Crystal record: In8Al4P6Sb3As3 (Cm)

In8Al4P6Sb3As3 was built from In4Ga2P3As3 (P3m1; itself made from InAs by substitution) by replacing Ga by Al, then replacing 50% of the As by Sb in an ordered pattern.

How was it computed?
The geometry is from r2SCAN (our DFT code, 500 eV cutoff) under symmetry constraints. Single-point runs followed with the hybrid HSE06 (our DFT code).

Computing times, on virtual CPUs of a shared AMD EPYC server
Method | k-points | One run
r2SCAN (our DFT code) | 5×5×5 | 2.3 min on 6 CPUs
r2SCAN (VASP) | 5×5×5 | not given
HSE12s+SOC (our DFT code) | 3×3×3 | 3.6 min on 16 CPUs
HSE06 (our DFT code) | 3×3×3 | 74 s on 6 CPUs
One run is the wall time to compute the 24-atom cell from scratch, at fixed geometry with those k-points, plus any analysis of its bands, orbitals and charges, which differs between methods.

Spin-orbit coupling is left out of the properties listed below, though the crystal holds Sb. The formation energy's elemental references include orthorhombic P.

Where are the atoms?
The crystal is monoclinic (Cm). Its primitive cell in extended XYZ format, in Å:
24
Lattice="-2.115 3.6633 0 -6.3293 -3.6542 0.005 4.2099 -0.0116 20.7315" pbc="T T T"
P -6.325 -1.209 3.696
P -2.124 -1.226 3.629
P -4.203 -2.426 6.685
P -2.141 1.206 6.651
P 2.058 1.188 17.192
P -2.081 1.241 17.217
Al -4.208 -2.429 4.328
Al -2.133 1.211 4.286
Al 2.011 1.161 14.839
Al -2.015 1.279 14.844
Sb -4.228 0.001 20.722
Sb 0.01 0.006 10.216
Sb -2.128 -1.229 13.996
As -4.223 0.004 0.068
As -4.255 -0.014 10.225
As 0.014 2.45 14.032
In -6.265 -1.175 1.136
In -2.173 -1.255 1.06
In 0.003 0.002 7.426
In -4.242 -0.007 7.573
In 0.057 2.475 11.378
In -2.195 -1.267 11.194
In -0.023 -0.013 18.15
In -4.222 0.005 17.93

What does the calculation predict?
Property | r2SCAN | HSE06
Band gap (eV) | 0.38 | 0.70
Formation energy (eV/atom) | −0.373 | n/a
Volume per atom (Å³) | 26.71 | n/a
Harmonic-mean electron mass (m_e) | 0.073 | n/a

In r2SCAN the gap is direct in this ordered cell; the conduction edge is mainly In s and P s. PBEsol in our DFT code disagrees on the band gap, giving 0.00 eV. The machine-learned potential PET-OMat-S disagrees on the formation energy, giving −0.240 eV/atom.

What is known of its stability?
Its r2SCAN energy of mixing from In4Al2P3As3 and In4Al2P3Sb3 in the P3m1 structure is +4 meV/atom.